Relaxed structures: Mg2Pb2SnS5

A uniaxial stress strained Mg2Pb2SnS5 along [0001]. Positive strain is tensile. The atoms and the rest of the lattice relaxed, so that the only stress is the imposed one.

Mg2Pb2SnS5 (R3m), relaxed in r2SCAN+rVV10+SOC (our DFT code):
{"group": "R3m", "cell": {"a": 3.943, "c": 49.669}, "sites": [["Mg", "3a", 0, 0, 0.3989], ["Mg", "3a", 0, 0, 0.6007], ["Pb", "3a", 0, 0, 0.7981], ["Pb", "3a", 0, 0, 0.9997], ["S", "3a", 0, 0, 0.0932], ["S", "3a", 0, 0, 0.2949], ["S", "3a", 0, 0, 0.5018], ["S", "3a", 0, 0, 0.7041], ["S", "3a", 0, 0, 0.9056], ["Sn", "3a", 0, 0, 0.203]]}

Mg2Pb2SnS5 (R3m), relaxed in HISS (our DFT code):
{"group": "R3m", "cell": {"a": 3.96, "c": 49.538}, "sites": [["Mg", "3a", 0, 0, 0.3992], ["Mg", "3a", 0, 0, 0.6011], ["Pb", "3a", 0, 0, 0.0002], ["Pb", "3a", 0, 0, 0.2021], ["S", "3a", 0, 0, 0.0944], ["S", "3a", 0, 0, 0.2961], ["S", "3a", 0, 0, 0.4986], ["S", "3a", 0, 0, 0.7047], ["S", "3a", 0, 0, 0.9065], ["Sn", "3a", 0, 0, 0.797]]}

Mg2Pb2SnS5 (R3m), relaxed in vdW-DF-C09 (SIESTA):
{"group": "R3m", "cell": {"a": 3.968, "c": 49.629}, "sites": [["Mg", "3a", 0, 0, 0.3988], ["Mg", "3a", 0, 0, 0.6008], ["Pb", "3a", 0, 0, 0.7979], ["Pb", "3a", 0, 0, 0.9997], ["S", "3a", 0, 0, 0.0932], ["S", "3a", 0, 0, 0.295], ["S", "3a", 0, 0, 0.5015], ["S", "3a", 0, 0, 0.7042], ["S", "3a", 0, 0, 0.9059], ["Sn", "3a", 0, 0, 0.203]]}

Mg2Pb2SnS5 (R3m), -2.4% uniaxial strain along [0001], relaxed in r2SCAN (our DFT code):
{"group": "R3m", "cell": {"a": 3.998, "c": 48.651}, "sites": [["Mg", "3a", 0, 0, 0.3989], ["Mg", "3a", 0, 0, 0.6006], ["Pb", "3a", 0, 0, 0.7981], ["Pb", "3a", 0, 0, 0.9997], ["S", "3a", 0, 0, 0.0933], ["S", "3a", 0, 0, 0.295], ["S", "3a", 0, 0, 0.5017], ["S", "3a", 0, 0, 0.7041], ["S", "3a", 0, 0, 0.9056], ["Sn", "3a", 0, 0, 0.203]]}

Mg2Pb2SnS5 (R3m), -2.4% uniaxial strain along [0001], relaxed in PBEsol (our DFT code):
{"group": "R3m", "cell": {"a": 3.972, "c": 48.046}, "sites": [["Mg", "3a", 0, 0, 0.3994], ["Mg", "3a", 0, 0, 0.6011], ["Pb", "3a", 0, 0, 0.0003], ["Pb", "3a", 0, 0, 0.2019], ["S", "3a", 0, 0, 0.0945], ["S", "3a", 0, 0, 0.2959], ["S", "3a", 0, 0, 0.4982], ["S", "3a", 0, 0, 0.705], ["S", "3a", 0, 0, 0.9066], ["Sn", "3a", 0, 0, 0.797]]}

Mg2Pb2SnS5 (R3m), -2.4% uniaxial strain along [0001], relaxed in r2SCAN+rVV10+SOC (our DFT code):
{"group": "R3m", "cell": {"a": 3.976, "c": 48.475}, "sites": [["Mg", "3a", 0, 0, 0.3989], ["Mg", "3a", 0, 0, 0.6006], ["Pb", "3a", 0, 0, 0.7981], ["Pb", "3a", 0, 0, 0.9997], ["S", "3a", 0, 0, 0.0933], ["S", "3a", 0, 0, 0.2949], ["S", "3a", 0, 0, 0.5018], ["S", "3a", 0, 0, 0.7041], ["S", "3a", 0, 0, 0.9055], ["Sn", "3a", 0, 0, 0.2029]]}

Mg2Pb2SnS5 (R3m), -2.4% uniaxial strain along [0001], relaxed in HISS (our DFT code):
{"group": "R3m", "cell": {"a": 3.991, "c": 48.349}, "sites": [["Mg", "3a", 0, 0, 0.3993], ["Mg", "3a", 0, 0, 0.6011], ["Pb", "3a", 0, 0, 0.0003], ["Pb", "3a", 0, 0, 0.202], ["S", "3a", 0, 0, 0.0945], ["S", "3a", 0, 0, 0.2961], ["S", "3a", 0, 0, 0.4985], ["S", "3a", 0, 0, 0.7047], ["S", "3a", 0, 0, 0.9065], ["Sn", "3a", 0, 0, 0.797]]}

Mg2Pb2SnS5 (R3m), -2.4% uniaxial strain along [0001], relaxed in HSE06 (our DFT code):
{"group": "R3m", "cell": {"a": 3.998, "c": 48.449}, "sites": [["Mg", "3a", 0, 0, 0.3988], ["Mg", "3a", 0, 0, 0.6007], ["Pb", "3a", 0, 0, 0.798], ["Pb", "3a", 0, 0, 0.9997], ["S", "3a", 0, 0, 0.0933], ["S", "3a", 0, 0, 0.2951], ["S", "3a", 0, 0, 0.5016], ["S", "3a", 0, 0, 0.704], ["S", "3a", 0, 0, 0.9056], ["Sn", "3a", 0, 0, 0.2031]]}

Mg2Pb2SnS5 (R3m), -2.4% uniaxial strain along [0001], relaxed in vdW-DF-C09 (SIESTA):
{"group": "R3m", "cell": {"a": 4.001, "c": 48.436}, "sites": [["Mg", "3a", 0, 0, 0.3988], ["Mg", "3a", 0, 0, 0.6007], ["Pb", "3a", 0, 0, 0.7979], ["Pb", "3a", 0, 0, 0.9997], ["S", "3a", 0, 0, 0.0931], ["S", "3a", 0, 0, 0.2949], ["S", "3a", 0, 0, 0.5016], ["S", "3a", 0, 0, 0.7043], ["S", "3a", 0, 0, 0.9059], ["Sn", "3a", 0, 0, 0.203]]}

Mg2Pb2SnS5 (R3m), -1.2% uniaxial strain along [0001], relaxed in r2SCAN (our DFT code):
{"group": "R3m", "cell": {"a": 3.981, "c": 49.25}, "sites": [["Mg", "3a", 0, 0, 0.3989], ["Mg", "3a", 0, 0, 0.6006], ["Pb", "3a", 0, 0, 0.798], ["Pb", "3a", 0, 0, 0.9997], ["S", "3a", 0, 0, 0.0933], ["S", "3a", 0, 0, 0.295], ["S", "3a", 0, 0, 0.5017], ["S", "3a", 0, 0, 0.7041], ["S", "3a", 0, 0, 0.9056], ["Sn", "3a", 0, 0, 0.203]]}

Mg2Pb2SnS5 (R3m), -1.2% uniaxial strain along [0001], relaxed in PBEsol (our DFT code):
{"group": "R3m", "cell": {"a": 3.955, "c": 48.637}, "sites": [["Mg", "3a", 0, 0, 0.3989], ["Mg", "3a", 0, 0, 0.6006], ["Pb", "3a", 0, 0, 0.7981], ["Pb", "3a", 0, 0, 0.9997], ["S", "3a", 0, 0, 0.0934], ["S", "3a", 0, 0, 0.2951], ["S", "3a", 0, 0, 0.5017], ["S", "3a", 0, 0, 0.7041], ["S", "3a", 0, 0, 0.9055], ["Sn", "3a", 0, 0, 0.203]]}

Mg2Pb2SnS5 (R3m), -1.2% uniaxial strain along [0001], relaxed in r2SCAN+rVV10+SOC (our DFT code):
{"group": "R3m", "cell": {"a": 3.96, "c": 49.071}, "sites": [["Mg", "3a", 0, 0, 0.3989], ["Mg", "3a", 0, 0, 0.6007], ["Pb", "3a", 0, 0, 0.7981], ["Pb", "3a", 0, 0, 0.9997], ["S", "3a", 0, 0, 0.0933], ["S", "3a", 0, 0, 0.2949], ["S", "3a", 0, 0, 0.5018], ["S", "3a", 0, 0, 0.7041], ["S", "3a", 0, 0, 0.9055], ["Sn", "3a", 0, 0, 0.2029]]}

Mg2Pb2SnS5 (R3m), -1.2% uniaxial strain along [0001], relaxed in HISS (our DFT code):
{"group": "R3m", "cell": {"a": 3.975, "c": 48.944}, "sites": [["Mg", "3a", 0, 0, 0.3993], ["Mg", "3a", 0, 0, 0.6011], ["Pb", "3a", 0, 0, 0.0003], ["Pb", "3a", 0, 0, 0.202], ["S", "3a", 0, 0, 0.0945], ["S", "3a", 0, 0, 0.2961], ["S", "3a", 0, 0, 0.4985], ["S", "3a", 0, 0, 0.7047], ["S", "3a", 0, 0, 0.9065], ["Sn", "3a", 0, 0, 0.797]]}

Mg2Pb2SnS5 (R3m), -1.2% uniaxial strain along [0001], relaxed in HSE06 (our DFT code):
{"group": "R3m", "cell": {"a": 3.982, "c": 49.045}, "sites": [["Mg", "3a", 0, 0, 0.3993], ["Mg", "3a", 0, 0, 0.6012], ["Pb", "3a", 0, 0, 0.0003], ["Pb", "3a", 0, 0, 0.2021], ["S", "3a", 0, 0, 0.0943], ["S", "3a", 0, 0, 0.296], ["S", "3a", 0, 0, 0.4984], ["S", "3a", 0, 0, 0.7049], ["S", "3a", 0, 0, 0.9067], ["Sn", "3a", 0, 0, 0.7969]]}

Mg2Pb2SnS5 (R3m), -1.2% uniaxial strain along [0001], relaxed in vdW-DF-C09 (SIESTA):
{"group": "R3m", "cell": {"a": 3.984, "c": 49.031}, "sites": [["Mg", "3a", 0, 0, 0.3993], ["Mg", "3a", 0, 0, 0.6012], ["Pb", "3a", 0, 0, 0.0003], ["Pb", "3a", 0, 0, 0.2021], ["S", "3a", 0, 0, 0.0941], ["S", "3a", 0, 0, 0.2958], ["S", "3a", 0, 0, 0.4984], ["S", "3a", 0, 0, 0.705], ["S", "3a", 0, 0, 0.9068], ["Sn", "3a", 0, 0, 0.797]]}

Mg2Pb2SnS5 (R3m), +1.2% uniaxial strain along [0001], relaxed in r2SCAN (our DFT code):
{"group": "R3m", "cell": {"a": 3.95, "c": 50.446}, "sites": [["Mg", "3a", 0, 0, 0.3988], ["Mg", "3a", 0, 0, 0.6007], ["Pb", "3a", 0, 0, 0.798], ["Pb", "3a", 0, 0, 0.9997], ["S", "3a", 0, 0, 0.0933], ["S", "3a", 0, 0, 0.2951], ["S", "3a", 0, 0, 0.5016], ["S", "3a", 0, 0, 0.7041], ["S", "3a", 0, 0, 0.9057], ["Sn", "3a", 0, 0, 0.203]]}

Mg2Pb2SnS5 (R3m), +1.2% uniaxial strain along [0001], relaxed in PBEsol (our DFT code):
{"group": "R3m", "cell": {"a": 3.923, "c": 49.819}, "sites": [["Mg", "3a", 0, 0, 0.3989], ["Mg", "3a", 0, 0, 0.6007], ["Pb", "3a", 0, 0, 0.798], ["Pb", "3a", 0, 0, 0.9997], ["S", "3a", 0, 0, 0.0934], ["S", "3a", 0, 0, 0.2952], ["S", "3a", 0, 0, 0.5016], ["S", "3a", 0, 0, 0.704], ["S", "3a", 0, 0, 0.9055], ["Sn", "3a", 0, 0, 0.203]]}

Mg2Pb2SnS5 (R3m), +1.2% uniaxial strain along [0001], relaxed in r2SCAN+rVV10+SOC (our DFT code):
{"group": "R3m", "cell": {"a": 3.928, "c": 50.263}, "sites": [["Mg", "3a", 0, 0, 0.3993], ["Mg", "3a", 0, 0, 0.6011], ["Pb", "3a", 0, 0, 0.0002], ["Pb", "3a", 0, 0, 0.202], ["S", "3a", 0, 0, 0.0944], ["S", "3a", 0, 0, 0.2959], ["S", "3a", 0, 0, 0.4983], ["S", "3a", 0, 0, 0.705], ["S", "3a", 0, 0, 0.9068], ["Sn", "3a", 0, 0, 0.797]]}

Mg2Pb2SnS5 (R3m), +1.2% uniaxial strain along [0001], relaxed in HISS (our DFT code):
{"group": "R3m", "cell": {"a": 3.945, "c": 50.133}, "sites": [["Mg", "3a", 0, 0, 0.3989], ["Mg", "3a", 0, 0, 0.6008], ["Pb", "3a", 0, 0, 0.7979], ["Pb", "3a", 0, 0, 0.9998], ["S", "3a", 0, 0, 0.0935], ["S", "3a", 0, 0, 0.2954], ["S", "3a", 0, 0, 0.5014], ["S", "3a", 0, 0, 0.7039], ["S", "3a", 0, 0, 0.9056], ["Sn", "3a", 0, 0, 0.203]]}

Mg2Pb2SnS5 (R3m), +1.2% uniaxial strain along [0001], relaxed in HSE06 (our DFT code):
{"group": "R3m", "cell": {"a": 3.951, "c": 50.236}, "sites": [["Mg", "3a", 0, 0, 0.3988], ["Mg", "3a", 0, 0, 0.6008], ["Pb", "3a", 0, 0, 0.7979], ["Pb", "3a", 0, 0, 0.9998], ["S", "3a", 0, 0, 0.0933], ["S", "3a", 0, 0, 0.2952], ["S", "3a", 0, 0, 0.5015], ["S", "3a", 0, 0, 0.704], ["S", "3a", 0, 0, 0.9057], ["Sn", "3a", 0, 0, 0.2031]]}

Mg2Pb2SnS5 (R3m), +1.2% uniaxial strain along [0001], relaxed in vdW-DF-C09 (SIESTA):
{"group": "R3m", "cell": {"a": 3.953, "c": 50.222}, "sites": [["Mg", "3a", 0, 0, 0.3992], ["Mg", "3a", 0, 0, 0.6012], ["Pb", "3a", 0, 0, 0.0003], ["Pb", "3a", 0, 0, 0.2021], ["S", "3a", 0, 0, 0.0941], ["S", "3a", 0, 0, 0.2958], ["S", "3a", 0, 0, 0.4985], ["S", "3a", 0, 0, 0.7049], ["S", "3a", 0, 0, 0.9068], ["Sn", "3a", 0, 0, 0.797]]}

Mg2Pb2SnS5 (R3m), +2.4% uniaxial strain along [0001], relaxed in r2SCAN (our DFT code):
{"group": "R3m", "cell": {"a": 3.936, "c": 51.044}, "sites": [["Mg", "3a", 0, 0, 0.3993], ["Mg", "3a", 0, 0, 0.6012], ["Pb", "3a", 0, 0, 0.0003], ["Pb", "3a", 0, 0, 0.2021], ["S", "3a", 0, 0, 0.0943], ["S", "3a", 0, 0, 0.2959], ["S", "3a", 0, 0, 0.4985], ["S", "3a", 0, 0, 0.7049], ["S", "3a", 0, 0, 0.9067], ["Sn", "3a", 0, 0, 0.797]]}

Mg2Pb2SnS5 (R3m), +2.4% uniaxial strain along [0001], relaxed in PBEsol (our DFT code):
{"group": "R3m", "cell": {"a": 3.908, "c": 50.409}, "sites": [["Mg", "3a", 0, 0, 0.3988], ["Mg", "3a", 0, 0, 0.6007], ["Pb", "3a", 0, 0, 0.798], ["Pb", "3a", 0, 0, 0.9997], ["S", "3a", 0, 0, 0.0934], ["S", "3a", 0, 0, 0.2952], ["S", "3a", 0, 0, 0.5016], ["S", "3a", 0, 0, 0.704], ["S", "3a", 0, 0, 0.9056], ["Sn", "3a", 0, 0, 0.2029]]}

Mg2Pb2SnS5 (R3m), +2.4% uniaxial strain along [0001], relaxed in r2SCAN+rVV10+SOC (our DFT code):
{"group": "R3m", "cell": {"a": 3.913, "c": 50.859}, "sites": [["Mg", "3a", 0, 0, 0.3992], ["Mg", "3a", 0, 0, 0.6011], ["Pb", "3a", 0, 0, 0.0002], ["Pb", "3a", 0, 0, 0.202], ["S", "3a", 0, 0, 0.0944], ["S", "3a", 0, 0, 0.2959], ["S", "3a", 0, 0, 0.4983], ["S", "3a", 0, 0, 0.705], ["S", "3a", 0, 0, 0.9068], ["Sn", "3a", 0, 0, 0.7971]]}

Mg2Pb2SnS5 (R3m), +2.4% uniaxial strain along [0001], relaxed in HISS (our DFT code):
{"group": "R3m", "cell": {"a": 3.93, "c": 50.727}, "sites": [["Mg", "3a", 0, 0, 0.3989], ["Mg", "3a", 0, 0, 0.6008], ["Pb", "3a", 0, 0, 0.7979], ["Pb", "3a", 0, 0, 0.9998], ["S", "3a", 0, 0, 0.0935], ["S", "3a", 0, 0, 0.2954], ["S", "3a", 0, 0, 0.5013], ["S", "3a", 0, 0, 0.7039], ["S", "3a", 0, 0, 0.9056], ["Sn", "3a", 0, 0, 0.203]]}

Mg2Pb2SnS5 (R3m), +2.4% uniaxial strain along [0001], relaxed in HSE06 (our DFT code):
{"group": "R3m", "cell": {"a": 3.937, "c": 50.832}, "sites": [["Mg", "3a", 0, 0, 0.3988], ["Mg", "3a", 0, 0, 0.6008], ["Pb", "3a", 0, 0, 0.7979], ["Pb", "3a", 0, 0, 0.9998], ["S", "3a", 0, 0, 0.0933], ["S", "3a", 0, 0, 0.2953], ["S", "3a", 0, 0, 0.5014], ["S", "3a", 0, 0, 0.704], ["S", "3a", 0, 0, 0.9057], ["Sn", "3a", 0, 0, 0.203]]}

Mg2Pb2SnS5 (R3m), +2.4% uniaxial strain along [0001], relaxed in vdW-DF-C09 (SIESTA):
{"group": "R3m", "cell": {"a": 3.936, "c": 50.818}, "sites": [["Mg", "3a", 0, 0, 0.3988], ["Mg", "3a", 0, 0, 0.6008], ["Pb", "3a", 0, 0, 0.7978], ["Pb", "3a", 0, 0, 0.9998], ["S", "3a", 0, 0, 0.0932], ["S", "3a", 0, 0, 0.2951], ["S", "3a", 0, 0, 0.5014], ["S", "3a", 0, 0, 0.7042], ["S", "3a", 0, 0, 0.9059], ["Sn", "3a", 0, 0, 0.203]]}

Mg2Pb2SnS5 (R3m), +2.4% uniaxial strain along [0001], other dimensions held, relaxed in r2SCAN (our DFT code):
{"group": "R3m", "cell": {"a": 3.966, "c": 51.044}, "sites": [["Mg", "3a", 0, 0, 0.3993], ["Mg", "3a", 0, 0, 0.6011], ["Pb", "3a", 0, 0, 0.0002], ["Pb", "3a", 0, 0, 0.202], ["S", "3a", 0, 0, 0.0943], ["S", "3a", 0, 0, 0.296], ["S", "3a", 0, 0, 0.4985], ["S", "3a", 0, 0, 0.7048], ["S", "3a", 0, 0, 0.9067], ["Sn", "3a", 0, 0, 0.797]]}

Mg2Pb2SnS5 (R3m), +2.4% uniaxial strain along [0001], other dimensions held, relaxed in PBEsol (our DFT code):
{"group": "R3m", "cell": {"a": 3.939, "c": 50.409}, "sites": [["Mg", "3a", 0, 0, 0.3989], ["Mg", "3a", 0, 0, 0.6007], ["Pb", "3a", 0, 0, 0.798], ["Pb", "3a", 0, 0, 0.9997], ["S", "3a", 0, 0, 0.0935], ["S", "3a", 0, 0, 0.2952], ["S", "3a", 0, 0, 0.5016], ["S", "3a", 0, 0, 0.704], ["S", "3a", 0, 0, 0.9055], ["Sn", "3a", 0, 0, 0.2029]]}

Mg2Pb2SnS5 (R3m), +2.4% uniaxial strain along [0001], other dimensions held, relaxed in r2SCAN+rVV10+SOC (our DFT code):
{"group": "R3m", "cell": {"a": 3.944, "c": 50.859}, "sites": [["Mg", "3a", 0, 0, 0.3992], ["Mg", "3a", 0, 0, 0.6011], ["Pb", "3a", 0, 0, 0.0002], ["Pb", "3a", 0, 0, 0.202], ["S", "3a", 0, 0, 0.0944], ["S", "3a", 0, 0, 0.2959], ["S", "3a", 0, 0, 0.4984], ["S", "3a", 0, 0, 0.705], ["S", "3a", 0, 0, 0.9067], ["Sn", "3a", 0, 0, 0.7971]]}

Mg2Pb2SnS5 (R3m), +2.4% uniaxial strain along [0001], other dimensions held, relaxed in HISS (our DFT code):
{"group": "R3m", "cell": {"a": 3.959, "c": 50.727}, "sites": [["Mg", "3a", 0, 0, 0.3992], ["Mg", "3a", 0, 0, 0.6011], ["Pb", "3a", 0, 0, 0.0002], ["Pb", "3a", 0, 0, 0.2021], ["S", "3a", 0, 0, 0.0945], ["S", "3a", 0, 0, 0.2962], ["S", "3a", 0, 0, 0.4987], ["S", "3a", 0, 0, 0.7046], ["S", "3a", 0, 0, 0.9065], ["Sn", "3a", 0, 0, 0.797]]}

Mg2Pb2SnS5 (R3m), +2.4% uniaxial strain along [0001], other dimensions held, relaxed in HSE06 (our DFT code):
{"group": "R3m", "cell": {"a": 3.966, "c": 50.832}, "sites": [["Mg", "3a", 0, 0, 0.3989], ["Mg", "3a", 0, 0, 0.6008], ["Pb", "3a", 0, 0, 0.7979], ["Pb", "3a", 0, 0, 0.9998], ["S", "3a", 0, 0, 0.0934], ["S", "3a", 0, 0, 0.2953], ["S", "3a", 0, 0, 0.5014], ["S", "3a", 0, 0, 0.7039], ["S", "3a", 0, 0, 0.9056], ["Sn", "3a", 0, 0, 0.203]]}

Mg2Pb2SnS5 (R3m), +2.4% uniaxial strain along [0001], other dimensions held, relaxed in vdW-DF-C09 (SIESTA):
{"group": "R3m", "cell": {"a": 3.968, "c": 50.818}, "sites": [["Mg", "3a", 0, 0, 0.3988], ["Mg", "3a", 0, 0, 0.6008], ["Pb", "3a", 0, 0, 0.7979], ["Pb", "3a", 0, 0, 0.9997], ["S", "3a", 0, 0, 0.0933], ["S", "3a", 0, 0, 0.2952], ["S", "3a", 0, 0, 0.5014], ["S", "3a", 0, 0, 0.7041], ["S", "3a", 0, 0, 0.9059], ["Sn", "3a", 0, 0, 0.2029]]}
